Computed properties of NaHTe (P4/nmm)

NaHTe was modelled from AgHS (Aem2) by replacing Ag by Na, then replacing S by Te.

HSE06+D3: hybrid DFT (VASP), gave the structure
r2SCAN+D3(BJ): meta-GGA DFT (VASP), relaxed for itself
SevenNet-l3i5+D3(BJ): machine-learned potential, relaxed for itself

Computing times, on virtual CPUs of a shared Intel Xeon server
Method | k-points | One run
HSE06+D3 (VASP) | 4×3×3 | 2.9 min on 1 CPU
r2SCAN+D3(BJ) (VASP) | 6×5×5 | 96 s on 1 CPU
r2SCAN+D4 (VASP) | 6×5×5 | 2.4 min on 1 CPU
LC-ωPBE (VASP) | 4×3×3 | 94 s on 2 CPUs
HSE06+BSE (VASP) | 7×5×5 | 8.6 min on 16 CPUs
SevenNet-l3i5+D3(BJ) | n/a | under 1 s on 1 CPU
One run is the wall time to compute the 6-atom cell from scratch, at fixed geometry with those k-points, plus any analysis of its bands, orbitals and charges, which differs between methods. Semilocal runs correct the energies, forces and stresses of HSE06+D3 (VASP) for a coarse k-mesh, and a single run's time leaves them out. The time of a method with +BSE in its name includes its semilocal bands and screening, but not the run whose gap it borrows.

A machine-learned potential finds that this structure, once disturbed, distorts and gains at least 35 meV per atom. Spin-orbit coupling is left out of the properties listed below, though the crystal holds Te. Optical values are for the mean permittivity over polarisations, from direct transitions, broadened by 0.1 eV or more, and lack excitons, local fields and phonons. They have a k-mesh of their own (16×14×14), which can leave them a few per cent off. For HSE06+D3 they come from its own bands, often on a coarser mesh. The onset of absorption is not the band gap. In tests on known crystals, it was typically 23% too low in PBEsol and 8% too low in r2SCAN, but 9% too high with the hybrid HSE06. In tests on transparent crystals, the index at 589 nm was typically 11% too high in PBEsol and 6% too high in r2SCAN, and 3 or 4% off with the hybrid HSE06. HSE06+D3 (VASP): In tests on layered crystals, this functional mostly had a layer's own lattice within 1%, but put the layers 2 to 3% too far apart. The HSE06+D3 k-mesh is coarse, which can put its gap about 0.05 eV off.

The crystal is tetragonal (P4/nmm). Its primitive cell in POSCAR format:
NaHTe
1.0
4.519 0 0
0 4.2024 4.2024
0 -4.2024 4.2024
H Te Na
2 2 2
Direct
0.6068 0.2184 0.7184
0.3932 0.7184 0.2184
0.2397 0.2184 0.7184
0.7603 0.7184 0.2184
0 0.2184 0.2184
0 0.7184 0.7184

Na has 4 Te at 3.16 Å.

Property | HSE06+D3 | r2SCAN+D3(BJ) | SevenNet-l3i5+D3(BJ)
Band gap (eV) | 2.90 | 2.28 | n/a
Formation energy (eV/atom) | n/a | −0.470 | −0.316
Volume per atom (Å³) | 26.60 | 25.40 | 23.25
Onset of strong absorption (10 per μm), in eV | 4.45 | 4.09 | n/a
Reflectance at 589 nm (%) | 11.2 | 13.2 | n/a
Refractive index at 589 nm | 2.00 | 2.14 | n/a

In HSE06+D3 the gap is indirect. LC-ωPBE typically makes a semiconductor's gap 4.5 eV too wide. The hybrid LC-ωPBE in the program VASP disagrees on the band gap, giving 7.72 eV. BEEF-vdW in the program VASP disagrees on the volume per atom, giving 30.46 Å³. Excitons were added by the Bethe-Salpeter equation (HSE06+BSE, in VASP), on r2SCAN bands moved rigidly to the gap of HSE06+D3. In tests, such excitons' binding energies lay 10 to 90% above those of published calculations. The ions are held still. In a polar crystal their screening weakens the real binding, at times severalfold if it is well under 1 eV. HSE06's gap is often 1 to 3 eV too narrow in a wide-gap crystal, and about 1 eV in a thin film, which puts the excitons too low by as much, and an index up to 15% too high. In HSE06+BSE, the lowest direct exciton's binding energy is 0.74 eV and the lowest bright exciton's energy is 2.42 eV. The binding energy counts from the smallest direct gap, and that exciton is dark or weak.

At 0 K, rev-vdW-DF2 in the program VASP finds it unstable against strain, though rev-vdW-DF2 in the program Quantum ESPRESSO finds no imaginary vibration at the zone centre.